Orthorhombic YLuOs4Si4 from first principles

This crystal was modelled from YOs2Si2 (I4/mmm) by replacing 50% of the Y by Lu in an ordered pattern.

The geometry is from PBEsol (VASP, 500 eV cutoff) under symmetry constraints. Values from the machine-learned potential PET-OMAD-S follow a separate relaxation.

Computing times, on virtual CPUs of a shared Intel Xeon server
Method | k-points | One run
PBEsol (VASP) | 7×7×6 | 5.2 min on 1 CPU
PET-OMAD-S | n/a | under 1 s on 1 CPU
One run is the wall time to compute the 10-atom cell from scratch, at fixed geometry with those k-points, plus any analysis of its bands, orbitals and charges, which differs between methods.

The density of states is a broadened average over interpolated bands, and can be 20% or more from the value at the Fermi level itself.

{"space_group": "Cmmm (No. 65)", "abc_angstrom": [5.827, 9.585, 5.827], "angles": [90, 90, 90], "sites": [["Si", "4i", 0, 0.3745, 0], ["Si", "4j", 0, 0.1264, 0.5], ["Lu", "2a", 0, 0, 0], ["Y", "2c", 0, 0.5, 0.5], ["Os", "8m", 0.25, 0.25, 0.2489]]}

At 0 K, PBEsol in the program GPAW finds no imaginary vibration at the zone centre.

Formation energy (eV/atom): PBEsol gives −0.722, PET-OMAD-S gives −0.685
Volume per atom (Å³): PBEsol gives 16.27, PET-OMAD-S gives 16.24
Bulk modulus (GPa): PET-OMAD-S gives 165
Density of states within 0.4 eV of E_F (states/eV per atom): PBEsol gives 0.57
Shear modulus (GPa): PET-OMAD-S gives 76
Debye temperature from elasticity (K): PET-OMAD-S gives 335

It has no band gap in PBEsol, and the states at the Fermi level are mainly Os d.